FeCo3Ru4Ni6 (Pm)

This crystal was modelled from Co2Pt2Ni3 (R-3m; itself made from Ni by substitution) by replacing 25% of the Co by Fe in an ordered pattern, then replacing Pt by Ru.

The geometry is from r2SCAN (our DFT code, 500 eV cutoff) under symmetry constraints. Values from PBEsol (our DFT code) and the machine-learned potential SevenNet-l3i5 follow a separate relaxation.

Computing times, on virtual CPUs of a shared AMD EPYC server
Method | k-points | One run
r2SCAN (our DFT code) | 13×8×3 | 6.8 min on 6 CPUs
PBEsol (our DFT code) | 13×8×3 | 1.7 min on 6 CPUs
r2SCAN+rVV10 (our DFT code) | 13×8×3 | 2.2 min on 6 CPUs
HSE06 (our DFT code) | 12×8×3 | 5 min on 16 CPUs
SevenNet-l3i5 | n/a | under 1 s on 1 CPU
One run is the wall time to compute the 14-atom cell from scratch, at fixed geometry with those k-points, plus any analysis of its bands, orbitals and charges, which differs between methods.

r2SCAN tends to overstate a metal's moments. The density of states is a broadened average over interpolated bands, and can be 20% or more from the value at the Fermi level itself. The spins were started parallel, and another order may lie lower.

The crystal is monoclinic (Pm). Its primitive cell in extended XYZ format, in Å:
14
Lattice="2.2345 1.2901 0 2.2138 -3.8344 0.0121 -0.7573 1.3116 -14.4659" pbc="T T T"
Fe 1.473 -2.551 -1.973
Co 1.473 0.029 -1.98
Co -0.011 0.019 -12.441
Co 2.214 -1.255 -12.444
Ni -0.75 1.298 -14.457
Ni 1.462 0.049 -14.437
Ni -0.006 0.01 -6.264
Ni 2.21 -1.247 -6.235
Ni 1.466 -2.539 -8.216
Ni 1.477 0.022 -8.235
Ru 2.959 -2.545 -4.201
Ru 0.723 -1.253 -4.064
Ru 0.736 1.306 -10.352
Ru 0.727 -1.259 -10.348

Property | Method and value
Formation energy (eV/atom) | r2SCAN gives 0.154, PBEsol gives 0.128, SevenNet-l3i5 gives 0.090
Spin moment per atom (μB) | r2SCAN gives 0.97, PBEsol gives 0.44
Volume per atom (Å³) | r2SCAN gives 11.80, PBEsol gives 11.47, SevenNet-l3i5 gives 11.93
Density of states within 0.4 eV of E_F (states/eV per atom) | r2SCAN gives 1.17, PBEsol gives 1.35

It has no band gap in r2SCAN, and the states at the Fermi level are mainly Ni d and Ru d. v2-sregTM in the program VASP has no result, as it failed a test of convergence.

At 0 K, SevenNet-l3i5 finds a vibration that is very soft or unstable. In r2SCAN it is unstable against its elements.